Relaxed structures: LaSc2AlO6

In LaSc2AlO6, a fraction x of the Sc atoms was replaced by Y. Every composition used one cell of 10 atoms with 2 of these sites, and the atoms and the lattice relaxed.

LaSc2AlO6 (R3), relaxed in PBEsol (VASP):
{"group": "R3", "cell": {"a": 5.42, "c": 13.433}, "sites": [["Al", "3a", 0, 0, 0.4973], ["La", "3a", 0, 0, 0.2478], ["O", "9b", 0.0308, 0.4407, 0.258], ["O", "9b", 0.053, 0.7009, 0.0887], ["Sc", "3a", 0, 0, 0.0027], ["Sc", "3a", 0, 0, 0.7121]]}

LaSc2AlO6 (R3), relaxed in vdW-DF-cx (SIESTA):
{"group": "R3", "cell": {"a": 5.44, "c": 13.442}, "sites": [["Al", "3a", 0, 0, 0.4972], ["La", "3a", 0, 0, 0.2484], ["O", "9b", 0.0295, 0.443, 0.258], ["O", "9b", 0.0534, 0.7021, 0.0881], ["Sc", "3a", 0, 0, 0.0024], ["Sc", "3a", 0, 0, 0.7137]]}

LaYScAlO6 (R3), relaxed in PBEsol (VASP):
{"group": "R3", "cell": {"a": 5.596, "c": 13.57}, "sites": [["Al", "3a", 0, 0, 0.4977], ["La", "3a", 0, 0, 0.2575], ["O", "9b", 0.0449, 0.4319, 0.257], ["O", "9b", 0.0493, 0.6778, 0.0869], ["Sc", "3a", 0, 0, 0.7086], ["Y", "3a", 0, 0, 0.0044]]}

LaYScAlO6 (R3), relaxed in vdW-DF-cx (SIESTA):
{"group": "R3", "cell": {"a": 5.62, "c": 13.601}, "sites": [["Al", "3a", 0, 0, 0.4975], ["La", "3a", 0, 0, 0.2564], ["O", "9b", 0.044, 0.4336, 0.2571], ["O", "9b", 0.0484, 0.6782, 0.087], ["Sc", "3a", 0, 0, 0.7099], ["Y", "3a", 0, 0, 0.0041]]}

LaY2AlO6 (R3), relaxed in PBEsol (VASP):
{"group": "R3", "cell": {"a": 5.686, "c": 13.495}, "sites": [["Al", "3a", 0, 0, 0.4984], ["La", "3a", 0, 0, 0.2562], ["O", "9b", 0.0411, 0.4296, 0.2539], ["O", "9b", 0.0725, 0.7062, 0.0868], ["Y", "3a", 0, 0, 0.001], ["Y", "3a", 0, 0, 0.7224]]}
